Relaxed structures: V6MoSi

In V6MoSi, a fraction x of the Si atoms was replaced by Ge. Every composition used one cell of 16 atoms with 2 of these sites, and the atoms and the lattice relaxed.

V6MoSi (Pm-3), relaxed in r2SCAN (VASP):
{"group": "Pm-3", "cell": {"a": 4.754}, "sites": [["Mo", "1a", 0, 0, 0], ["Si", "1b", 0.5, 0.5, 0.5], ["V", "6f", 0, 0.5, 0.2517]]}

V6MoSi (Pm-3), relaxed in PBEsol (GPAW):
{"group": "Pm-3", "cell": {"a": 4.729}, "sites": [["Mo", "1a", 0, 0, 0], ["Si", "1b", 0.5, 0.5, 0.5], ["V", "6f", 0, 0.5, 0.2518]]}

V6MoSi (Pm-3), relaxed in OFR2 (VASP):
{"group": "Pm-3", "cell": {"a": 4.733}, "sites": [["Mo", "1a", 0, 0, 0], ["Si", "1b", 0.5, 0.5, 0.5], ["V", "6f", 0, 0.5, 0.2518]]}

V12Mo2SiGe (Fm-3), relaxed in PBEsol (GPAW):
{"group": "Fm-3", "cell": {"a": 9.485}, "sites": [["Ge", "4a", 0, 0, 0], ["Mo", "8c", 0.25, 0.25, 0.25], ["Si", "4b", 0, 0, 0.5], ["V", "48h", 0, 0.1248, 0.2522]]}

V12Mo2SiGe (Fm-3), relaxed in OFR2 (VASP):
{"group": "Fm-3", "cell": {"a": 9.495}, "sites": [["Ge", "4a", 0, 0, 0], ["Mo", "8c", 0.25, 0.25, 0.25], ["Si", "4b", 0, 0, 0.5], ["V", "48h", 0, 0.125, 0.2523]]}

V6MoGe (Pm-3), relaxed in r2SCAN (VASP):
{"group": "Pm-3", "cell": {"a": 4.783}, "sites": [["Ge", "1b", 0.5, 0.5, 0.5], ["Mo", "1a", 0, 0, 0], ["V", "6f", 0, 0.5, 0.2477]]}

V6MoGe (Pm-3), relaxed in PBEsol (GPAW):
{"group": "Pm-3", "cell": {"a": 4.756}, "sites": [["Ge", "1b", 0.5, 0.5, 0.5], ["Mo", "1a", 0, 0, 0], ["V", "6f", 0, 0.5, 0.2482]]}

V6MoGe (Pm-3), relaxed in OFR2 (VASP):
{"group": "Pm-3", "cell": {"a": 4.762}, "sites": [["Ge", "1b", 0.5, 0.5, 0.5], ["Mo", "1a", 0, 0, 0], ["V", "6f", 0, 0.5, 0.2478]]}
